Relaxed structures: BiPO4

In BiPO4, every O atom was replaced by S or Se. Each began in the structure of BiPO4, and the atoms and the lattice relaxed within its symmetry.

BiPO4 (Cmcm), relaxed in r2SCAN (our DFT code):
{"group": "Cmcm", "cell": {"a": 6.994, "b": 6.399, "c": 7.202}, "sites": [["Bi", "4c", 0, 0.1328, 0.75], ["O", "8f", 0, 0.1882, 0.0828], ["O", "8g", 0.1762, 0.4839, 0.25], ["P", "4c", 0, 0.3415, 0.25]]}

BiPO4 (Cmcm), relaxed in PBE+D3 (Quantum ESPRESSO):
{"group": "Cmcm", "cell": {"a": 7.039, "b": 6.41, "c": 7.233}, "sites": [["Bi", "4c", 0, 0.1352, 0.75], ["O", "8f", 0, 0.1896, 0.0818], ["O", "8g", 0.1763, 0.4876, 0.25], ["P", "4c", 0, 0.3434, 0.25]]}

BiPO4 (Cmcm), relaxed in LAK (VASP):
{"group": "Cmcm", "cell": {"a": 7.023, "b": 6.436, "c": 7.212}, "sites": [["Bi", "4c", 0, 0.1348, 0.75], ["O", "8f", 0, 0.189, 0.0831], ["O", "8g", 0.1754, 0.4829, 0.25], ["P", "4c", 0, 0.3412, 0.25]]}

BiPS4 (Cmcm), unstable to distortion according to a learned potential, relaxed in PBEsol (our DFT code):
{"group": "Cmcm", "cell": {"a": 8.614, "b": 7.419, "c": 9.24}, "sites": [["Bi", "4c", 0, 0.1058, 0.75], ["P", "4c", 0, 0.3613, 0.25], ["S", "8f", 0, 0.1834, 0.0761], ["S", "8g", 0.1849, 0.4709, 0.75]]}

BiPS4 (Cmcm), unstable to distortion according to a learned potential, relaxed in LAK (VASP):
{"group": "Cmcm", "cell": {"a": 8.781, "b": 7.675, "c": 9.717}, "sites": [["Bi", "4c", 0, 0.0803, 0.75], ["P", "4c", 0, 0.362, 0.25], ["S", "8f", 0, 0.1915, 0.084], ["S", "8g", 0.1795, 0.4763, 0.75]]}

BiPSe4 (Cmcm), unstable to distortion according to a learned potential, relaxed in PBEsol (our DFT code):
{"group": "Cmcm", "cell": {"a": 9.075, "b": 7.788, "c": 9.786}, "sites": [["Bi", "4c", 0, 0.092, 0.75], ["P", "4c", 0, 0.3709, 0.25], ["Se", "8f", 0, 0.1867, 0.0717], ["Se", "8g", 0.1893, 0.4572, 0.75]]}

BiPSe4 (Cmcm), unstable to distortion according to a learned potential, relaxed in PBE+D3 (Quantum ESPRESSO):
{"group": "Cmcm", "cell": {"a": 9.137, "b": 8.009, "c": 9.701}, "sites": [["Bi", "4c", 0, 0.0725, 0.75], ["P", "4c", 0, 0.3789, 0.25], ["Se", "8f", 0, 0.1975, 0.069], ["Se", "8g", 0.1877, 0.4524, 0.75]]}

BiPSe4 (Cmcm), unstable to distortion according to a learned potential, relaxed in LAK (VASP):
{"group": "Cmcm", "cell": {"a": 9.305, "b": 8.17, "c": 10.357}, "sites": [["Bi", "4c", 0, 0.0634, 0.75], ["P", "4c", 0, 0.3717, 0.25], ["Se", "8f", 0, 0.1971, 0.081], ["Se", "8g", 0.1825, 0.4623, 0.75]]}
